Relaxed structures: VW3

In VW3, a fraction x of the V atoms was replaced by Nb. Every composition used one cell of 12 atoms with 3 of these sites, and the atoms and the lattice relaxed.

VW3 (Immm), relaxed in r2SCAN:
{"group": "Immm", "cell": {"a": 4.413, "b": 4.419, "c": 6.242}, "sites": [["V", "2a", 0, 0, 0], ["W", "2c", 0, 0, 0.5], ["W", "4j", 0, 0.5, 0.25]]}

VW3 (Immm), relaxed in PBEsol:
{"group": "Immm", "cell": {"a": 4.391, "b": 4.395, "c": 6.212}, "sites": [["V", "2a", 0, 0, 0], ["W", "2c", 0, 0, 0.5], ["W", "4j", 0, 0.5, 0.25]]}

VW3 (Immm), relaxed in r2SCAN+SOC:
{"group": "Immm", "cell": {"a": 4.414, "b": 4.417, "c": 6.245}, "sites": [["V", "2a", 0, 0, 0], ["W", "2c", 0, 0, 0.5], ["W", "4j", 0, 0.5, 0.25]]}

VW3 (Immm), relaxed in HSEsol:
{"group": "Immm", "cell": {"a": 4.375, "b": 4.382, "c": 6.189}, "sites": [["V", "2a", 0, 0, 0], ["W", "2c", 0, 0, 0.5], ["W", "4j", 0, 0.5, 0.2501]]}

VW3 (Immm), relaxed in HSE06:
{"group": "Immm", "cell": {"a": 4.402, "b": 4.408, "c": 6.228}, "sites": [["V", "2a", 0, 0, 0], ["W", "2c", 0, 0, 0.5], ["W", "4j", 0, 0.5, 0.2501]]}

NbV2W9 (Immm), relaxed in PBEsol:
{"group": "Immm", "cell": {"a": 4.43, "b": 6.265, "c": 13.278}, "sites": [["Nb", "2a", 0, 0, 0], ["V", "4i", 0, 0, 0.3332], ["W", "2d", 0, 0.5, 0], ["W", "4h", 0, 0.2455, 0.5], ["W", "4j", 0, 0.5, 0.3322], ["W", "8l", 0, 0.2522, 0.1684]]}

NbV2W9 (Immm), relaxed in r2SCAN+SOC:
{"group": "Immm", "cell": {"a": 4.453, "b": 6.299, "c": 13.35}, "sites": [["Nb", "2a", 0, 0, 0], ["V", "4i", 0, 0, 0.3332], ["W", "2d", 0, 0.5, 0], ["W", "4h", 0, 0.2453, 0.5], ["W", "4j", 0, 0.5, 0.3322], ["W", "8l", 0, 0.2523, 0.1685]]}

NbV2W9 (Immm), relaxed in HSEsol:
{"group": "Immm", "cell": {"a": 4.416, "b": 6.244, "c": 13.232}, "sites": [["Nb", "2a", 0, 0, 0], ["V", "4i", 0, 0, 0.3333], ["W", "2d", 0, 0.5, 0], ["W", "4h", 0, 0.245, 0.5], ["W", "4j", 0, 0.5, 0.3322], ["W", "8l", 0, 0.2524, 0.1686]]}

NbV2W9 (Immm), relaxed in HSE06:
{"group": "Immm", "cell": {"a": 4.443, "b": 6.282, "c": 13.312}, "sites": [["Nb", "2a", 0, 0, 0], ["V", "4i", 0, 0, 0.3333], ["W", "2d", 0, 0.5, 0], ["W", "4h", 0, 0.245, 0.5], ["W", "4j", 0, 0.5, 0.3323], ["W", "8l", 0, 0.2524, 0.1686]]}

Nb2VW9 (Immm), relaxed in PBEsol:
{"group": "Immm", "cell": {"a": 4.464, "b": 6.312, "c": 13.379}, "sites": [["Nb", "4j", 0, 0.5, 0.1666], ["V", "2b", 0, 0.5, 0.5], ["W", "2c", 0, 0, 0.5], ["W", "4g", 0, 0.2456, 0], ["W", "4i", 0, 0, 0.1653], ["W", "8l", 0, 0.2523, 0.3352]]}

Nb2VW9 (Immm), relaxed in r2SCAN+SOC:
{"group": "Immm", "cell": {"a": 4.488, "b": 6.348, "c": 13.454}, "sites": [["Nb", "4j", 0, 0.5, 0.1666], ["V", "2b", 0, 0.5, 0.5], ["W", "2c", 0, 0, 0.5], ["W", "4g", 0, 0.2454, 0], ["W", "4i", 0, 0, 0.1654], ["W", "8l", 0, 0.2524, 0.3353]]}

NbW3 (Immm), relaxed in r2SCAN:
{"group": "Immm", "cell": {"a": 4.516, "b": 4.521, "c": 6.391}, "sites": [["Nb", "2a", 0, 0, 0], ["W", "2c", 0, 0, 0.5], ["W", "4j", 0, 0.5, 0.25]]}

NbW3 (Immm), relaxed in PBEsol:
{"group": "Immm", "cell": {"a": 4.492, "b": 4.497, "c": 6.356}, "sites": [["Nb", "2a", 0, 0, 0], ["W", "2c", 0, 0, 0.5], ["W", "4j", 0, 0.5, 0.25]]}

NbW3 (Immm), relaxed in r2SCAN+SOC:
{"group": "Immm", "cell": {"a": 4.518, "b": 4.522, "c": 6.392}, "sites": [["Nb", "2a", 0, 0, 0], ["W", "2c", 0, 0, 0.5], ["W", "4j", 0, 0.5, 0.25]]}

NbW3 (Immm), relaxed in HSE06:
{"group": "Immm", "cell": {"a": 4.505, "b": 4.511, "c": 6.374}, "sites": [["Nb", "2a", 0, 0, 0], ["W", "2c", 0, 0, 0.5], ["W", "4j", 0, 0.5, 0.25]]}
